Relaxed structures: WGe2

The amount of Ni in WGe2 was varied, by putting it in place of one Ge atom in cells of 27, 15 and 6 atoms. In each cell the atoms and the lattice relaxed.

WGe2 (I4/mmm), relaxed in revTPSS (VASP):
{"group": "I4/mmm", "cell": {"a": 3.298, "c": 8.19}, "sites": [["Ge", "4e", 0, 0, 0.3369], ["W", "2a", 0, 0, 0]]}

WGe2 (I4/mmm), relaxed in HISS (our DFT code):
{"group": "I4/mmm", "cell": {"a": 3.3, "c": 8.102}, "sites": [["Ge", "4e", 0, 0, 0.3379], ["W", "2a", 0, 0, 0]]}

Ni substituting for Ge in WGe2 (I4/mmm), 5.56% Ni, relaxed in r2SCAN (our DFT code):
{"group": "I4mm", "cell": {"a": 9.913, "c": 8.208}, "sites": [["Ge", "2a", 0, 0, 0.6383], ["Ge", "8c", 0.1567, 0.1567, 0.1702], ["Ge", "8c", 0.1668, 0.1668, 0.8362], ["Ge", "8d", 0, 0.3308, 0.3383], ["Ge", "8d", 0, 0.3336, 0.6634], ["Ni", "2a", 0, 0, 0.3305], ["W", "2a", 0, 0, 0.9914], ["W", "8c", 0.1698, 0.1698, 0.5017], ["W", "8d", 0, 0.3339, 0.0002]]}

Ni substituting for Ge in WGe2 (I4/mmm), 5.56% Ni, relaxed in PBEsol (our DFT code):
{"group": "I4mm", "cell": {"a": 9.865, "c": 8.206}, "sites": [["Ge", "2a", 0, 0, 0.6389], ["Ge", "8c", 0.1567, 0.1567, 0.1705], ["Ge", "8c", 0.1668, 0.1668, 0.8356], ["Ge", "8d", 0, 0.331, 0.338], ["Ge", "8d", 0, 0.3337, 0.6637], ["Ni", "2a", 0, 0, 0.3309], ["W", "2a", 0, 0, 0.9911], ["W", "8c", 0.1699, 0.1699, 0.5017], ["W", "8d", 0, 0.3338, 0.0002]]}

Ni substituting for Ge in WGe2 (I4/mmm), 5.56% Ni, relaxed in HSE06 (our DFT code):
{"group": "I4mm", "cell": {"a": 9.879, "c": 8.201}, "sites": [["Ge", "2a", 0, 0, 0.64], ["Ge", "8c", 0.156, 0.156, 0.17], ["Ge", "8c", 0.1672, 0.1672, 0.8357], ["Ge", "8d", 0, 0.3307, 0.3384], ["Ge", "8d", 0, 0.3336, 0.6635], ["Ni", "2a", 0, 0, 0.3321], ["W", "2a", 0, 0, 0.9878], ["W", "8c", 0.1697, 0.1697, 0.502], ["W", "8d", 0, 0.3337, 0.0003]]}

Ni substituting for Ge in WGe2 (I4/mmm), 5.56% Ni, relaxed in HISS (our DFT code):
{"group": "I4mm", "cell": {"a": 9.831, "c": 8.153}, "sites": [["Ge", "2a", 0, 0, 0.6407], ["Ge", "8c", 0.1558, 0.1558, 0.17], ["Ge", "8c", 0.1673, 0.1673, 0.8356], ["Ge", "8d", 0, 0.3306, 0.3383], ["Ge", "8d", 0, 0.3336, 0.6637], ["Ni", "2a", 0, 0, 0.3322], ["W", "2a", 0, 0, 0.9869], ["W", "8c", 0.1697, 0.1697, 0.5021], ["W", "8d", 0, 0.3337, 0.0004]]}

Ni substituting for Ge in WGe2 (I4/mmm), 10% Ni, relaxed in r2SCAN (our DFT code):
{"group": "I4", "cell": {"a": 7.36, "c": 8.215}, "sites": [["Ge", "2a", 0, 0, 0.444], ["Ge", "8c", 0.0961, 0.7125, 0.9705], ["Ge", "8c", 0.1026, 0.6999, 0.6373], ["Ni", "2a", 0, 0, 0.1256], ["W", "2a", 0, 0, 0.7974], ["W", "8c", 0.0987, 0.6977, 0.3004]]}

Ni substituting for Ge in WGe2 (I4/mmm), 10% Ni, relaxed in PBEsol (our DFT code):
{"group": "I4", "cell": {"a": 7.322, "c": 8.214}, "sites": [["Ge", "2a", 0, 0, 0.445], ["Ge", "8c", 0.0961, 0.7126, 0.9708], ["Ge", "8c", 0.102, 0.7002, 0.6368], ["Ni", "2a", 0, 0, 0.1255], ["W", "2a", 0, 0, 0.7975], ["W", "8c", 0.0983, 0.698, 0.3004]]}

Ni substituting for Ge in WGe2 (I4/mmm), 10% Ni, relaxed in HSE06 (our DFT code):
{"group": "I4", "cell": {"a": 7.332, "c": 8.216}, "sites": [["Ge", "2a", 0, 0, 0.4445], ["Ge", "8c", 0.0963, 0.7136, 0.9707], ["Ge", "8c", 0.1026, 0.6995, 0.637], ["Ni", "2a", 0, 0, 0.1263], ["W", "2a", 0, 0, 0.7952], ["W", "8c", 0.0988, 0.6974, 0.3008]]}

Ni substituting for Ge in WGe2 (I4/mmm), 10% Ni, relaxed in HISS (our DFT code):
{"group": "I4", "cell": {"a": 7.296, "c": 8.174}, "sites": [["Ge", "2a", 0, 0, 0.4445], ["Ge", "8c", 0.0962, 0.714, 0.9709], ["Ge", "8c", 0.1028, 0.6993, 0.6368], ["Ni", "2a", 0, 0, 0.1263], ["W", "2a", 0, 0, 0.7942], ["W", "8c", 0.099, 0.697, 0.301]]}

Ni substituting for Ge in WGe2 (I4/mmm), 25% Ni, relaxed in r2SCAN (our DFT code):
6
Lattice="-3.2587 -3.2587 0 3.2505 -3.2505 0 1.6294 1.6294 4.1093" pbc="T T T"
W -0.004 -3.255 0.011
Ge 1.625 -1.625 1.312
Ge -1.629 -1.629 1.435
Ni -0.004 -3.255 2.666
Ge 0 0 2.804
W -1.629 -1.629 4.1

Ni substituting for Ge in WGe2 (I4/mmm), 25% Ni, relaxed in PBEsol (our DFT code):
6
Lattice="-3.2401 -3.2401 0 3.2317 -3.2317 0 1.62 1.62 4.1106" pbc="T T T"
W -0.004 -3.236 0.01
Ge 1.616 -1.616 1.325
Ge -1.62 -1.62 1.435
Ni -0.004 -3.236 2.666
Ge 0 0 2.799
W -1.62 -1.62 4.097

Ni substituting for Ge in WGe2 (I4/mmm), 25% Ni, relaxed in revTPSS (VASP):
6
Lattice="-3.2257 -3.2257 0 3.2185 -3.2185 0 1.6129 1.6129 4.1222" pbc="T T T"
W -0.004 -3.222 0.005
Ge 1.609 -1.609 1.334
Ge -1.613 -1.613 1.438
Ni -0.004 -3.222 2.673
Ge 0 0 2.806
W -1.613 -1.613 4.111

Ni substituting for Ge in WGe2 (I4/mmm), 25% Ni, relaxed in HSE06 (our DFT code):
6
Lattice="-3.2337 -3.2337 0 3.2351 -3.2351 0 1.6168 1.6168 4.1305" pbc="T T T"
W 0 0 0.009
Ge 1.618 -1.618 1.318
Ge -1.617 -1.617 1.452
Ni 0.001 -3.234 2.659
Ge 0 0 2.828
W 1.618 -1.618 4.127

Ni substituting for Ge in WGe2 (I4/mmm), 25% Ni, relaxed in HISS (our DFT code):
6
Lattice="-3.2117 -3.2117 0 3.2183 -3.2183 0 1.6059 1.6059 4.119" pbc="T T T"
W 0 0 0.024
Ge 1.609 -1.609 1.313
Ge -1.606 -1.606 1.454
Ni 0.003 -3.215 2.638
Ge 0 0 2.822
W 1.609 -1.609 4.105
